Computed properties of InPd6Au (P4/mmm)

InPd6Au was derived from MgPd6Au (P4/mmm; itself made from MgPd3 by substitution) by replacing Mg by In.

Method
Structure relaxed by PBEsol in the program Quantum ESPRESSO. Relaxed separately: the machine-learned potential SevenNet-0 and r2SCAN (VASP).

Computing times, on virtual CPUs of a shared server
Method | k-points | One run
PBEsol (Quantum ESPRESSO) | 10×10×5 | 3.5 min on 8 CPUs
r2SCAN (VASP) | 10×10×5 | not given
SevenNet-0 | n/a | under 1 s on 1 CPU
One run is the wall time to compute the 8-atom cell from scratch, at fixed geometry with those k-points, plus any analysis of its bands, orbitals and charges, which differs between methods.

The density of states is a broadened average over interpolated bands, and can be 20% or more from the value at the Fermi level itself.

Properties
Property | PBEsol | SevenNet-0 | r2SCAN
Formation energy (eV/atom) | −0.260 | −0.242 | −0.277
Volume per atom (Å³) | 15.36 | 16.37 | 15.79
Bulk modulus (GPa) | n/a | 145 | n/a
Density of states at E_F (states/eV per atom) | 0.93 | n/a | 0.87

It has no band gap in PBEsol, and the states at the Fermi level are mainly Pd d.

Stability
At 0 K, SevenNet-0 finds no imaginary vibration in a supercell of 32 atoms.

Structure
data_InPd6Au
_symmetry_space_group_name_H-M 'P4/mmm'
_symmetry_Int_Tables_number 123
_cell_length_a 3.962
_cell_length_b 3.962
_cell_length_c 7.825
_cell_angle_alpha 90
_cell_angle_beta 90
_cell_angle_gamma 90
loop_
_atom_site_label
_atom_site_fract_x
_atom_site_fract_y
_atom_site_fract_z
In1 0 0 0
Pd1 0.5 0.5 0
Pd2 0 0.5 0.2504
Pd3 0.5 0.5 0.5
Au1 0 0 0.5